Crystal record: Sc2Rh4ZnGa (P4/mmm)

The starting structure is a calculated one from the Open Quantum Materials Database.

We optimised the atoms and lattice with plane-wave r2SCAN in our DFT code, keeping the symmetry. For comparison we relaxed it with PBEsol (our DFT code) and the machine-learned potential MACE-MPA-0.

Computing times, on virtual CPUs of a shared AMD EPYC server
Method | k-points | One run
r2SCAN (our DFT code) | 9×9×6 | 57 s on 1 CPU
PBEsol (our DFT code) | 9×9×6 | 39 s on 1 CPU
MS0 (VASP) | 9×9×6 | not given
r2SCAN+rVV10 (VASP) | 9×9×6 | not given
HSE06 (our DFT code) | 7×7×5 | 61 s on 4 CPUs
MACE-MPA-0 | n/a | under 1 s on 1 CPU
One run is the wall time to compute the 8-atom cell from scratch, at fixed geometry with those k-points, plus any analysis of its bands, orbitals and charges, which differs between methods.

The resistivity is only the part that phonons cause in a perfect, ordered crystal, by the Boltzmann equation with harmonic phonons and no thermal expansion. In tests, half of 74 compounds measured 1.1 to 2 times r2SCAN's value, or 1.2 to 2.1 times PBEsol's, in part from their defects. A quarter measured more, carbides often several times as much, and a few about a third less than was computed. The mean over directions is the inverse of the mean conductivity, and is near a polycrystal's value. The density of states is a broadened average over interpolated bands, and can be 20% or more from the value at the Fermi level itself.

The crystal is tetragonal (P4/mmm). Its primitive cell in POSCAR format:
Sc2Rh4ZnGa
1.0
4.3739 0 0
0 4.3739 0
0 0 6.1825
Sc Zn Ga Rh
2 1 1 4
Direct
0 0 0
0.5 0.5 0.5
0 0 0.5
0.5 0.5 0
0 0.5 0.2477
0 0.5 0.7523
0.5 0 0.2477
0.5 0 0.7523

At 0 K, r2SCAN finds no imaginary vibration in a supercell of 144 atoms.

Property | r2SCAN | PBEsol | MACE-MPA-0
Formation energy (eV/atom) | −0.948 | −0.876 | −0.886
Volume per atom (Å³) | 14.78 | 14.53 | 15.16
Resistivity from phonons at 300 K (mean over directions), in μΩ cm | 9.5 | 10.2 | n/a
Bulk modulus (GPa) | n/a | 179 | 164
Density of states at E_F (states/eV per atom) | 0.31 | 0.32 | n/a
Shear modulus (GPa) | n/a | 79 | 71
Debye temperature from elasticity (K) | n/a | 401 | 384
Highest phonon at Γ (cm⁻¹) | n/a | 300 | 266

It has no band gap in r2SCAN. It has none in HSE06 either.